Relaxed structures: Pt2S2SeTe

Shear strain was applied to Pt2S2SeTe between [010] and [100]. The strain is the decrease of the right angle between them, in hundredths of a radian. Indices refer to the conventional cell of the ordered crystal (Pm). On the hexagonal axes of the simpler crystal in which Se and Te aren't told apart, [010] is of the type <11-20> and [100] is of the type <0001>. Only the atoms relaxed in the strained cells.

Pt2S2SeTe (Pm), relaxed in r2SCAN+D3(BJ) (our DFT code):
{"group": "Pm", "cell": {"a": 5.046, "b": 3.727, "c": 6.463, "beta": 90.02}, "sites": [["Pt", "1a", 0.9886, 0, 0.6635], ["Pt", "1b", 0.987, 0.5, 0.1704], ["S", "1a", 0.7402, 0, 0.3322], ["S", "1b", 0.7657, 0.5, 0.8336], ["Se", "1b", 0.2393, 0.5, 0.4986], ["Te", "1a", 0.2792, 0, 0.0018]]}

Pt2S2SeTe (Pm), relaxed in rVV10 (our DFT code):
{"group": "Pm", "cell": {"a": 5.082, "b": 3.81, "c": 6.602, "beta": 90.11}, "sites": [["Pt", "1a", 0.9887, 0, 0.3367], ["Pt", "1b", 0.9864, 0.5, 0.8295], ["S", "1a", 0.7373, 0, 0.6669], ["S", "1b", 0.762, 0.5, 0.1663], ["Se", "1b", 0.2436, 0.5, 0.502], ["Te", "1a", 0.2819, 0, 0.9985]]}

Pt2S2SeTe (Pm), relaxed in vdW-DF3-opt1 (Quantum ESPRESSO):
{"group": "Pm", "cell": {"a": 4.84, "b": 3.76, "c": 6.518, "beta": 90.11}, "sites": [["Pt", "1a", 0.9869, 0, 0.3374], ["Pt", "1b", 0.984, 0.5, 0.8287], ["S", "1a", 0.7302, 0, 0.6674], ["S", "1b", 0.7572, 0.5, 0.1661], ["Se", "1b", 0.2481, 0.5, 0.5021], ["Te", "1a", 0.2935, 0, 0.9982]]}

Pt2S2SeTe (Pm), relaxed in HSE06+D3(BJ) (our DFT code):
{"group": "Pm", "cell": {"a": 4.709, "b": 3.703, "c": 6.419, "beta": 90.14}, "sites": [["Pt", "1a", 0.9883, 0, 0.3372], ["Pt", "1b", 0.9842, 0.5, 0.8289], ["S", "1a", 0.727, 0, 0.6663], ["S", "1b", 0.7541, 0.5, 0.1671], ["Se", "1b", 0.2541, 0.5, 0.5021], ["Te", "1a", 0.2924, 0, 0.9984]]}

Pt2S2SeTe (Pm), relaxed in optB88-vdW (CP2K):
{"group": "Pm", "cell": {"a": 5.22, "b": 3.784, "c": 6.549, "beta": 90.18}, "sites": [["Pt", "1a", 0.9872, 0, 0.3372], ["Pt", "1b", 0.9848, 0.5, 0.8291], ["S", "1a", 0.7445, 0, 0.6668], ["S", "1b", 0.767, 0.5, 0.166], ["Se", "1b", 0.2373, 0.5, 0.502], ["Te", "1a", 0.2792, 0, 0.9989]]}

Pt2S2SeTe (Pm), +0.75% shear strain between [010] and [100], relaxed in r2SCAN+D3(BJ) (our DFT code):
6
Lattice="0.0186 5.042 -0.0043 -3.7275 -0.0142 0 0 0.0067 6.4627" pbc="T T T"
Te -0.003 1.408 0.01
Pt -1.844 4.97 1.097
S -3.705 3.719 2.144
Se -1.868 1.204 3.221
Pt 0.018 4.989 4.284
S -1.843 3.858 5.384

Pt2S2SeTe (Pm), +0.75% shear strain between [010] and [100], relaxed in rVV10 (our DFT code):
6
Lattice="0.0191 5.0795 -0.0002 -3.81 -0.0143 0 0 0.0121 6.6028" pbc="T T T"
Te -0.003 1.432 0.01
Pt -1.885 5.005 1.126
S -3.787 3.735 2.199
Se -1.909 1.236 3.288
Pt 0.019 5.03 4.379
S -1.884 3.874 5.504

Pt2S2SeTe (Pm), +0.75% shear strain between [010] and [100], relaxed in HSE06+D3(BJ) (our DFT code):
6
Lattice="0.0185 4.7077 0.0008 -3.7027 -0.0132 0 0 0.0127 6.4194" pbc="T T T"
Te -0.002 1.378 0.011
Pt -1.832 4.63 1.098
S -3.681 3.414 2.139
Se -1.854 1.193 3.197
Pt 0.018 4.66 4.257
S -1.832 3.555 5.349

Pt2S2SeTe (Pm), +0.75% shear strain between [010] and [100], relaxed in optB88-vdW (CP2K):
6
Lattice="0.0189 5.221 0.0027 -3.7836 -0.0147 0 0 0.016 6.549" pbc="T T T"
Te -0.004 1.457 0.008
Pt -1.872 5.137 1.122
S -3.76 3.878 2.184
Se -1.896 1.239 3.262
Pt 0.019 5.165 4.343
S -1.87 4.011 5.463

Pt2S2SeTe (Pm), +1.5% shear strain between [010] and [100], relaxed in r2SCAN+D3(BJ) (our DFT code):
6
Lattice="0.0373 5.042 -0.0043 -3.7275 -0.0283 0 0.0001 0.0067 6.4627" pbc="T T T"
Te -0.006 1.408 0.01
Pt -1.825 4.963 1.097
S -3.682 3.706 2.144
Se -1.871 1.197 3.221
Pt 0.037 4.989 4.283
S -1.822 3.851 5.384

Pt2S2SeTe (Pm), +1.5% shear strain between [010] and [100], relaxed in rVV10 (our DFT code):
6
Lattice="0.0381 5.0795 -0.0002 -3.81 -0.0286 0 0.0001 0.0121 6.6028" pbc="T T T"
Te -0.006 1.432 0.01
Pt -1.865 4.998 1.126
S -3.763 3.721 2.199
Se -1.913 1.229 3.288
Pt 0.037 5.03 4.379
S -1.862 3.867 5.504

Pt2S2SeTe (Pm), +1.5% shear strain between [010] and [100], relaxed in HSE06+D3(BJ) (our DFT code):
6
Lattice="0.037 4.7077 0.0008 -3.7027 -0.0265 0 0.0001 0.0127 6.4194" pbc="T T T"
Te -0.004 1.377 0.011
Pt -1.813 4.623 1.098
S -3.659 3.401 2.139
Se -1.857 1.187 3.198
Pt 0.036 4.66 4.257
S -1.812 3.548 5.349

Pt2S2SeTe (Pm), +1.5% shear strain between [010] and [100], relaxed in optB88-vdW (CP2K):
6
Lattice="0.0379 5.221 0.0027 -3.7836 -0.0294 0 0.0001 0.016 6.549" pbc="T T T"
Te -0.007 1.457 0.008
Pt -1.852 5.13 1.122
S -3.736 3.863 2.184
Se -1.9 1.232 3.262
Pt 0.037 5.165 4.343
S -1.849 4.004 5.463

Pt2S2SeTe (Pm), +2.25% shear strain between [010] and [100], relaxed in r2SCAN+D3(BJ) (our DFT code):
6
Lattice="0.0559 5.042 -0.0043 -3.7275 -0.0425 0 0.0001 0.0067 6.4627" pbc="T T T"
Te -0.009 1.408 0.01
Pt -1.806 4.956 1.097
S -3.659 3.692 2.144
Se -1.875 1.19 3.221
Pt 0.055 4.989 4.283
S -1.801 3.844 5.384

Pt2S2SeTe (Pm), +2.25% shear strain between [010] and [100], relaxed in rVV10 (our DFT code):
6
Lattice="0.0572 5.0795 -0.0002 -3.81 -0.0428 0 0.0001 0.0121 6.6028" pbc="T T T"
Te -0.009 1.432 0.01
Pt -1.845 4.991 1.126
S -3.74 3.707 2.199
Se -1.917 1.222 3.288
Pt 0.056 5.03 4.379
S -1.841 3.86 5.504

Pt2S2SeTe (Pm), +2.25% shear strain between [010] and [100], relaxed in vdW-DF3-opt1 (Quantum ESPRESSO):
6
Lattice="0.0564 4.8415 -0.0009 -3.7595 -0.0408 0 0.0001 0.0108 6.5186" pbc="T T T"
Te -0.006 1.42 0.012
Pt -1.82 4.746 1.116
S -3.691 3.499 2.167
Se -1.89 1.186 3.246
Pt 0.055 4.785 4.318
S -1.819 3.655 5.435

Pt2S2SeTe (Pm), +2.25% shear strain between [010] and [100], relaxed in HSE06+D3(BJ) (our DFT code):
6
Lattice="0.0556 4.7077 0.0008 -3.7027 -0.0397 0 0.0001 0.0127 6.4194" pbc="T T T"
Te -0.005 1.377 0.011
Pt -1.793 4.617 1.098
S -3.638 3.388 2.139
Se -1.86 1.179 3.198
Pt 0.054 4.66 4.257
S -1.792 3.542 5.349

Pt2S2SeTe (Pm), +2.25% shear strain between [010] and [100], relaxed in optB88-vdW (CP2K):
6
Lattice="0.0568 5.221 0.0027 -3.7836 -0.044 0 0.0001 0.016 6.549" pbc="T T T"
Te -0.011 1.457 0.008
Pt -1.833 5.123 1.122
S -3.712 3.849 2.184
Se -1.905 1.224 3.262
Pt 0.056 5.165 4.343
S -1.827 3.997 5.463
